Relaxed structures: InGaAs2

Biaxial strain was applied to InGaAs2 in the (0001) plane. Positive strain is tensile. Indices refer to the conventional cell of the ordered crystal (R3m). On the cubic axes of the simpler crystal in which Ga and In aren't told apart, (0001) is of the type {111}. The atoms and the rest of the lattice relaxed, so that the only stress is the imposed one.

InGaAs2 (R3m), +1.2% biaxial strain in the (0001) plane, relaxed in PBEsol (GPAW):
{"group": "R3m", "cell": {"a": 4.211, "c": 20.293}, "sites": [["As", "3a", 0, 0, 0.1208], ["As", "3a", 0, 0, 0.6297], ["Ga", "3a", 0, 0, 0.9996], ["In", "3a", 0, 0, 0.4999]]}

InGaAs2 (R3m), +2.4% biaxial strain in the (0001) plane, relaxed in PBEsol (GPAW):
{"group": "R3m", "cell": {"a": 4.261, "c": 20.16}, "sites": [["As", "3a", 0, 0, 0.37], ["As", "3a", 0, 0, 0.8786], ["Ga", "3a", 0, 0, 0.0008], ["In", "3a", 0, 0, 0.5007]]}

InGaAs2 (R3m), +3.6% biaxial strain in the (0001) plane, relaxed in PBEsol (GPAW):
{"group": "R3m", "cell": {"a": 4.311, "c": 20.036}, "sites": [["As", "3a", 0, 0, 0.1219], ["As", "3a", 0, 0, 0.6304], ["Ga", "3a", 0, 0, 0.9989], ["In", "3a", 0, 0, 0.4988]]}

InGaAs2 (R3m), +3.6% biaxial strain in the (0001) plane, other dimensions held, relaxed in PBEsol (GPAW):
{"group": "R3m", "cell": {"a": 4.311, "c": 20.431}, "sites": [["As", "3a", 0, 0, 0.1214], ["As", "3a", 0, 0, 0.6298], ["Ga", "3a", 0, 0, 0.9996], ["In", "3a", 0, 0, 0.4993]]}
